Relaxed structures: YAgSn2S4

In YAgSn2S4, every Sn atom was replaced by Ge or Pb. Each began in the structure of YAgSn2S4, and the atoms and the lattice relaxed within its symmetry.

YAgSn2S4 (P2/m), relaxed in LDA (VASP):
{"group": "P2/m", "cell": {"a": 6.656, "b": 3.926, "c": 7.025, "beta": 109.55}, "sites": [["Ag", "1a", 0, 0, 0], ["S", "2m", 0.2612, 0, 0.7642], ["S", "2n", 0.2447, 0.5, 0.2314], ["Sn", "1f", 0, 0.5, 0.5], ["Sn", "1g", 0.5, 0, 0.5], ["Y", "1e", 0.5, 0.5, 0]]}

YAgSn2S4 (P2/m), relaxed in r2SCAN+rVV10+SOC (our DFT code):
{"group": "P2/m", "cell": {"a": 6.802, "b": 3.999, "c": 7.094, "beta": 109.21}, "sites": [["Ag", "1a", 0, 0, 0], ["S", "2m", 0.2623, 0, 0.7646], ["S", "2n", 0.2507, 0.5, 0.236], ["Sn", "1f", 0, 0.5, 0.5], ["Sn", "1g", 0.5, 0, 0.5], ["Y", "1e", 0.5, 0.5, 0]]}

YAgSn2S4 (P2/m), relaxed in TM (VASP):
{"group": "P2/m", "cell": {"a": 6.747, "b": 3.977, "c": 7.126, "beta": 109.11}, "sites": [["Ag", "1a", 0, 0, 0], ["S", "2m", 0.2619, 0, 0.7649], ["S", "2n", 0.2498, 0.5, 0.2354], ["Sn", "1f", 0, 0.5, 0.5], ["Sn", "1g", 0.5, 0, 0.5], ["Y", "1e", 0.5, 0.5, 0]]}

YAgSn2S4 (P2/m), relaxed in HSE06 (VASP):
{"group": "P2/m", "cell": {"a": 6.864, "b": 4.021, "c": 7.091, "beta": 109.08}, "sites": [["Ag", "1a", 0, 0, 0], ["S", "2m", 0.2643, 0, 0.7653], ["S", "2n", 0.2543, 0.5, 0.2379], ["Sn", "1f", 0, 0.5, 0.5], ["Sn", "1g", 0.5, 0, 0.5], ["Y", "1e", 0.5, 0.5, 0]]}

YAgGe2S4 (P2/m), unstable to distortion according to a learned potential, relaxed in PBEsol (our DFT code):
{"group": "P2/m", "cell": {"a": 6.477, "b": 3.842, "c": 6.789, "beta": 109.6}, "sites": [["Ag", "1a", 0, 0, 0], ["Ge", "1f", 0, 0.5, 0.5], ["Ge", "1g", 0.5, 0, 0.5], ["S", "2m", 0.2552, 0, 0.7431], ["S", "2n", 0.2541, 0.5, 0.2553], ["Y", "1e", 0.5, 0.5, 0]]}

YAgGe2S4 (P2/m), unstable to distortion according to a learned potential, relaxed in r2SCAN+rVV10+SOC (our DFT code):
{"group": "P2/m", "cell": {"a": 6.558, "b": 3.877, "c": 6.813, "beta": 109.36}, "sites": [["Ag", "1a", 0, 0, 0], ["Ge", "1f", 0, 0.5, 0.5], ["Ge", "1g", 0.5, 0, 0.5], ["S", "2m", 0.2554, 0, 0.7444], ["S", "2n", 0.2561, 0.5, 0.2566], ["Y", "1e", 0.5, 0.5, 0]]}

YAgGe2S4 (P2/m), unstable to distortion according to a learned potential, relaxed in TM (VASP):
{"group": "P2/m", "cell": {"a": 6.503, "b": 3.855, "c": 6.827, "beta": 109.25}, "sites": [["Ag", "1a", 0, 0, 0], ["Ge", "1f", 0, 0.5, 0.5], ["Ge", "1g", 0.5, 0, 0.5], ["S", "2m", 0.255, 0, 0.7433], ["S", "2n", 0.2566, 0.5, 0.2579], ["Y", "1e", 0.5, 0.5, 0]]}

YAgGe2S4 (P2/m), unstable to distortion according to a learned potential, relaxed in HSE06 (VASP):
{"group": "P2/m", "cell": {"a": 6.605, "b": 3.892, "c": 6.817, "beta": 109.18}, "sites": [["Ag", "1a", 0, 0, 0], ["Ge", "1f", 0, 0.5, 0.5], ["Ge", "1g", 0.5, 0, 0.5], ["S", "2m", 0.2572, 0, 0.7454], ["S", "2n", 0.2594, 0.5, 0.2584], ["Y", "1e", 0.5, 0.5, 0]]}

YAgGe2S4 (P2/m), unstable to distortion according to a learned potential, relaxed in LDA (CP2K):
{"group": "P2/m", "cell": {"a": 6.408, "b": 3.804, "c": 6.743, "beta": 109.66}, "sites": [["Ag", "1a", 0, 0, 0], ["Ge", "1f", 0, 0.5, 0.5], ["Ge", "1g", 0.5, 0, 0.5], ["S", "2m", 0.256, 0, 0.743], ["S", "2n", 0.2532, 0.5, 0.2542], ["Y", "1e", 0.5, 0.5, 0]]}

YAgPb2S4 (P2/m), relaxed in LDA (VASP):
{"group": "P2/m", "cell": {"a": 6.765, "b": 3.968, "c": 7.071, "beta": 109.52}, "sites": [["Ag", "1a", 0, 0, 0], ["Pb", "1f", 0, 0.5, 0.5], ["Pb", "1g", 0.5, 0, 0.5], ["S", "2m", 0.2621, 0, 0.772], ["S", "2n", 0.241, 0.5, 0.2228], ["Y", "1e", 0.5, 0.5, 0]]}

YAgPb2S4 (P2/m), relaxed in r2SCAN+rVV10+SOC (our DFT code):
{"group": "P2/m", "cell": {"a": 6.898, "b": 4.039, "c": 7.154, "beta": 109.18}, "sites": [["Ag", "1a", 0, 0, 0], ["Pb", "1f", 0, 0.5, 0.5], ["Pb", "1g", 0.5, 0, 0.5], ["S", "2m", 0.2634, 0, 0.7721], ["S", "2n", 0.2465, 0.5, 0.2272], ["Y", "1e", 0.5, 0.5, 0]]}

YAgPb2S4 (P2/m), relaxed in TM (VASP):
{"group": "P2/m", "cell": {"a": 6.878, "b": 4.032, "c": 7.168, "beta": 109.2}, "sites": [["Ag", "1a", 0, 0, 0], ["Pb", "1f", 0, 0.5, 0.5], ["Pb", "1g", 0.5, 0, 0.5], ["S", "2m", 0.2634, 0, 0.7724], ["S", "2n", 0.246, 0.5, 0.2262], ["Y", "1e", 0.5, 0.5, 0]]}

YAgPb2S4 (P2/m), relaxed in HSE06 (VASP):
{"group": "P2/m", "cell": {"a": 6.974, "b": 4.065, "c": 7.143, "beta": 109.13}, "sites": [["Ag", "1a", 0, 0, 0], ["Pb", "1f", 0, 0.5, 0.5], ["Pb", "1g", 0.5, 0, 0.5], ["S", "2m", 0.2657, 0, 0.7716], ["S", "2n", 0.2513, 0.5, 0.2299], ["Y", "1e", 0.5, 0.5, 0]]}

YAgPb2S4 (P2/m), held on the lattice of YAgSn2S4, relaxed in r2SCAN (our DFT code):
{"group": "P2/m", "cell": {"a": 6.853, "b": 4.021, "c": 7.112, "beta": 109.16}, "sites": [["Ag", "1a", 0, 0, 0], ["Pb", "1f", 0, 0.5, 0.5], ["Pb", "1g", 0.5, 0, 0.5], ["S", "2m", 0.2629, 0, 0.7717], ["S", "2n", 0.247, 0.5, 0.2279], ["Y", "1e", 0.5, 0.5, 0]]}

YAgPb2S4 (P2/m), held on the lattice of YAgSn2S4, relaxed in PBEsol (our DFT code):
{"group": "P2/m", "cell": {"a": 6.723, "b": 3.964, "c": 7.071, "beta": 109.46}, "sites": [["Ag", "1a", 0, 0, 0], ["Pb", "1f", 0, 0.5, 0.5], ["Pb", "1g", 0.5, 0, 0.5], ["S", "2m", 0.2615, 0, 0.7717], ["S", "2n", 0.2419, 0.5, 0.2243], ["Y", "1e", 0.5, 0.5, 0]]}

YAgPb2S4 (P2/m), held on the lattice of YAgSn2S4, relaxed in r2SCAN+rVV10+SOC (our DFT code):
{"group": "P2/m", "cell": {"a": 6.804, "b": 4.0, "c": 7.092, "beta": 109.21}, "sites": [["Ag", "1a", 0, 0, 0], ["Pb", "1f", 0, 0.5, 0.5], ["Pb", "1g", 0.5, 0, 0.5], ["S", "2m", 0.2619, 0, 0.7719], ["S", "2n", 0.2451, 0.5, 0.227], ["Y", "1e", 0.5, 0.5, 0]]}

YAgPb2S4 (P2/m), held on the lattice of YAgSn2S4, relaxed in TM (VASP):
{"group": "P2/m", "cell": {"a": 6.746, "b": 3.977, "c": 7.126, "beta": 109.11}, "sites": [["Ag", "1a", 0, 0, 0], ["Pb", "1f", 0, 0.5, 0.5], ["Pb", "1g", 0.5, 0, 0.5], ["S", "2m", 0.2615, 0, 0.7722], ["S", "2n", 0.2443, 0.5, 0.2261], ["Y", "1e", 0.5, 0.5, 0]]}

YAgPb2S4 (P2/m), held on the lattice of YAgSn2S4, relaxed in HSE06 (VASP):
{"group": "P2/m", "cell": {"a": 6.863, "b": 4.021, "c": 7.092, "beta": 109.08}, "sites": [["Ag", "1a", 0, 0, 0], ["Pb", "1f", 0, 0.5, 0.5], ["Pb", "1g", 0.5, 0, 0.5], ["S", "2m", 0.2641, 0, 0.7715], ["S", "2n", 0.2494, 0.5, 0.2296], ["Y", "1e", 0.5, 0.5, 0]]}

YAgPb2S4 (P2/m), held on the lattice of YAgSn2S4, relaxed in LDA (CP2K):
{"group": "P2/m", "cell": {"a": 6.67, "b": 3.928, "c": 7.008, "beta": 109.57}, "sites": [["Ag", "1a", 0, 0, 0], ["Pb", "1f", 0, 0.5, 0.5], ["Pb", "1g", 0.5, 0, 0.5], ["S", "2m", 0.262, 0, 0.7704], ["S", "2n", 0.2415, 0.5, 0.2246], ["Y", "1e", 0.5, 0.5, 0]]}
